Relaxed structures: GaAlN2

In GaAlN2, a fraction x of the Ga atoms was replaced by In. Every composition used one cell of 16 atoms with 4 of these sites, and the atoms and the lattice relaxed.

InGa3Al4N8 (P1), relaxed in PBE (VASP):
16
Lattice="5.8999 -1.6109 -0.0049 3.292 1.6039 4.9154 -2.6057 -3.2206 4.9252" pbc="T T T"
N 4.472 -1.617 1.301
In 1.432 0.012 2.846
Ga 4.172 -1.628 3.296
N 3.139 -3.232 3.816
N 3.282 0.006 3.895
N 0.039 -3.216 4.282
N 5.843 -1.623 4.335
Al 0.113 -1.601 5.341
Al 6.01 -0.021 5.331
Al 2.802 -3.208 5.704
Al 2.841 -0.023 5.739
N 1.839 -1.61 6.223
N 4.531 -3.126 6.516
N 4.561 -0.103 6.55
Ga 4.711 -1.623 7.756
Ga 1.6 -1.601 8.216

InGaAl2N4 (P1), relaxed in PBE (VASP):
16
Lattice="5.9757 -1.6326 -0.0071 3.3322 1.6244 4.9839 -2.6413 -3.2655 4.9977" pbc="T T T"
N 4.555 -1.646 1.335
In 1.395 -0.001 2.867
Ga 4.212 -1.643 3.357
N 3.123 -3.179 3.892
N 3.224 -0.091 3.961
N 0.156 -3.277 4.421
N 5.9 -1.64 4.399
Al 0.128 -1.614 5.413
Al 6.121 -0.038 5.432
Al 2.828 -3.235 5.771
Al 2.879 -0.038 5.805
N 1.878 -1.621 6.207
N 4.594 -3.167 6.607
N 4.615 -0.111 6.624
Ga 4.777 -1.631 7.862
In 1.624 -1.629 8.335

In3GaAl4N8 (P1), relaxed in PBE (VASP):
16
Lattice="6.0345 -1.6449 0.0001 3.375 1.6509 5.0855 -2.6641 -3.3009 5.0863" pbc="T T T"
N 4.577 -1.655 1.373
In 1.41 -0.01 2.914
Ga 4.291 -1.641 3.45
N 3.283 -3.201 4.042
N 3.24 -0.097 4.027
N 5.993 -1.636 4.504
N 0.095 -3.308 4.581
Al 0.128 -1.638 5.517
Al 6.184 -0.007 5.548
Al 2.872 -3.28 5.894
Al 2.884 -0.014 5.892
N 1.907 -1.636 6.337
N 4.639 -3.29 6.673
N 4.635 -0.002 6.655
In 4.843 -1.633 8.009
In 1.651 -1.662 8.503
